Relaxed structures: Ta3NbO10

One point defect at a time was put into Ta3NbO10: O vacancy (site 3 of 10); Ta vacancy (site 1 of 3); Nb interstitial. The perfect cell has 28 atoms. Its lattice was held, and the atoms relaxed.

A neutral O vacancy (site 3 of 10) in Ta3NbO10 (Pm), 28-atom cell, relaxed in LDA:
27
Lattice="-5.6218 3.5212 -0.0023 5.6218 3.5212 0.0023 -0.0012 -3.5212 -11.7603" pbc="T T T"
O -1.482 0 -10.547
O 4.05 0 -10.319
Ta -0.905 -1.755 -10.084
Ta -0.905 1.755 -10.084
O 0.497 -1.693 -8.946
O 0.497 1.693 -8.946
O -2.346 1.646 -8.687
O 3.276 1.876 -8.685
Nb -3.696 1.719 -7.502
Nb 1.926 1.802 -7.5
O 1.458 0 -7.065
O 1.173 3.521 -7.148
O -2.611 1.518 -5.93
O 3.011 2.003 -5.928
O -1.295 3.521 -4.459
Ta -1.938 1.728 -4.193
Ta 3.684 1.793 -4.191
O -3.4 1.613 -3.158
O 2.222 1.908 -3.156
O -0.535 1.495 -2.834
O -0.535 5.548 -2.834
Ta 0.862 1.708 -1.682
Ta 0.862 5.335 -1.682
O -3.952 3.521 -1.392
O 1.316 3.521 -1.321
O -0.017 1.608 -0.008
O -0.017 5.435 -0.008

A neutral Nb interstitial in Ta3NbO10 (Pm), 28-atom cell, spin-polarized, relaxed in LDA:
29
Lattice="-5.6218 3.5212 -0.0023 5.6218 3.5212 0.0023 -0.0012 -3.5212 -11.7603" pbc="T T T"
O 0.09 -1.477 -11.701
O 0.09 1.477 -11.701
O -1.766 0 -10.692
O 4.214 0 -10.586
Ta -1.034 -1.733 -10.105
Ta -1.034 1.733 -10.105
O 0.327 -1.645 -8.909
O 0.327 1.645 -8.909
O 3.146 1.747 -8.779
O -2.476 1.775 -8.781
Nb -3.814 1.76 -7.531
Nb 1.808 1.761 -7.529
O 1.18 3.521 -7.185
O 1.301 0 -7.008
O -2.649 1.611 -5.969
O 2.972 1.91 -5.967
O -1.248 3.521 -4.632
O -1.15 0 -4.271
Ta -1.895 1.763 -4.271
Ta 3.727 1.758 -4.269
O 2.163 1.702 -3.321
O -3.459 1.819 -3.324
O -0.687 2.075 -2.532
O -0.687 4.967 -2.532
Ta 1.072 1.905 -1.686
Ta 1.072 5.138 -1.686
O 2.104 3.521 -1.358
O -4.239 3.521 -1.307
Nb -0.941 3.521 -1.02
